Relaxed structures: InGaNAs

Superlattices of InGaNAs and InAlNAs were built with (001) interfaces. Each has n planes of Ga and then n of Al, and n was varied. Indices refer to the conventional cell of the ordered crystal (Pmm2). Each stands free: its atoms and lattice relaxed, so the two kinds of layer share one in-plane lattice. The two pure crystals are given unstrained, in the same structure.

In2AlGaN2As2 (Pmm2), 1 + 1 superlattice, relaxed in PBE (VASP):
{"group": "Pmm2", "cell": {"a": 3.509, "b": 3.941, "c": 11.047}, "sites": [["Al", "1c", 0.5, 0, 0.3461], ["As", "1d", 0.5, 0.5, 0.4777], ["As", "1d", 0.5, 0.5, 0.984], ["Ga", "1c", 0.5, 0, 0.8515], ["In", "1b", 0, 0.5, 0.1618], ["In", "1b", 0, 0.5, 0.6562], ["N", "1a", 0, 0, 0.2651], ["N", "1a", 0, 0, 0.7576]]}

In2AlGaN2As2 (Pmm2), 2 + 2 superlattice, relaxed in PBE (VASP):
{"group": "Pmm2", "cell": {"a": 3.502, "b": 3.941, "c": 22.117}, "sites": [["Al", "1c", 0.5, 0, 0.1747], ["Al", "1c", 0.5, 0, 0.4216], ["As", "1d", 0.5, 0.5, 0.2407], ["As", "1d", 0.5, 0.5, 0.4875], ["As", "1d", 0.5, 0.5, 0.7401], ["As", "1d", 0.5, 0.5, 0.9933], ["Ga", "1c", 0.5, 0, 0.6741], ["Ga", "1c", 0.5, 0, 0.927], ["In", "1b", 0, 0.5, 0.0829], ["In", "1b", 0, 0.5, 0.3296], ["In", "1b", 0, 0.5, 0.5763], ["In", "1b", 0, 0.5, 0.8296], ["N", "1a", 0, 0, 0.1343], ["N", "1a", 0, 0, 0.3812], ["N", "1a", 0, 0, 0.627], ["N", "1a", 0, 0, 0.88]]}

InAlNAs (Pmm2), relaxed in PBE (VASP):
{"group": "Pmm2", "cell": {"a": 3.27, "b": 4.057, "c": 5.668}, "sites": [["Al", "1c", 0.5, 0, 0.6907], ["As", "1d", 0.5, 0.5, 0.9487], ["In", "1b", 0, 0.5, 0.3387], ["N", "1a", 0, 0, 0.5219]]}
